Relaxed structures: FeIr2

In FeIr2, every Ir atom was replaced by Cu or Ru. Each began in the structure of FeIr2, and the atoms and the lattice relaxed within its symmetry.

FeRu2 (P21/m), spin-polarized, relaxed in PBEsol (VASP):
{"group": "P2_1/m", "cell": {"a": 3.635, "b": 3.705, "c": 5.848, "beta": 108.06}, "sites": [["Fe", "2e", 0.0809, 0.75, 0.1638], ["Ru", "2e", 0.247, 0.25, 0.4977], ["Ru", "2e", 0.4179, 0.75, 0.8367]]}

FeCu2 (P21/m), held on the lattice of FeIr2, spin-polarized, relaxed in PBEsol (VASP):
{"group": "P2_1/m", "cell": {"a": 3.698, "b": 3.779, "c": 5.932, "beta": 108.1}, "sites": [["Cu", "2e", 0.2462, 0.25, 0.4971], ["Cu", "2e", 0.4197, 0.75, 0.8362], ["Fe", "2e", 0.0826, 0.75, 0.1635]]}
